Trigonal Ga3BN2P2 from first principles

The starting structure is that of GaN (P6_3mc), with 1/2 of the N replaced by P and 1/4 of the Ga replaced by B in one ordered arrangement.

Method
r2SCAN: meta-GGA DFT (our DFT code), gave the structure

Computing times, on virtual CPUs of a shared Intel Xeon (Granite Rapids) server
Method | k-points | One run
r2SCAN (our DFT code) | 12×12×3 | 91 s on 1 CPU
r2SCAN (VASP) | 12×12×3 | not given
r2SCAN (our DFT code, second run) | 12×12×3 | 4.9 min on 1 CPU
One run is the wall time to compute the 8-atom cell from scratch, at fixed geometry with those k-points, plus any analysis of its bands, orbitals and charges, which differs between methods.

A machine-learned potential finds that this structure, once disturbed, distorts and gains at least 394 meV per atom. The formation energy's elemental references include orthorhombic P. The density of states is a broadened average over interpolated bands, and can be 20% or more from the value at the Fermi level itself.

Structure
data_Ga3BN2P2
_symmetry_space_group_name_H-M 'P3m1'
_symmetry_Int_Tables_number 156
_cell_length_a 3.402
_cell_length_b 3.402
_cell_length_c 11.321
_cell_angle_alpha 90
_cell_angle_beta 90
_cell_angle_gamma 120
loop_
_atom_site_label
_atom_site_fract_x
_atom_site_fract_y
_atom_site_fract_z
B1 0.3333 0.6667 0.9954
N1 0.6667 0.3333 0.4286
N2 0.6667 0.3333 0.9524
P1 0.3333 0.6667 0.1656
P2 0.3333 0.6667 0.6875
Ga1 0.6667 0.3333 0.2571
Ga2 0.3333 0.6667 0.4811
Ga3 0.6667 0.3333 0.7822

Properties
Property | r2SCAN
Formation energy (eV/atom) | 0.117
Volume per atom (Å³) | 14.19
Density of states at E_F (states/eV per atom) | 0.07

It has no band gap in r2SCAN. The machine-learned potential MACE-MPA-0 has no result, as it relaxes the crystal to another structure.

Stability
In r2SCAN it is unstable against its elements.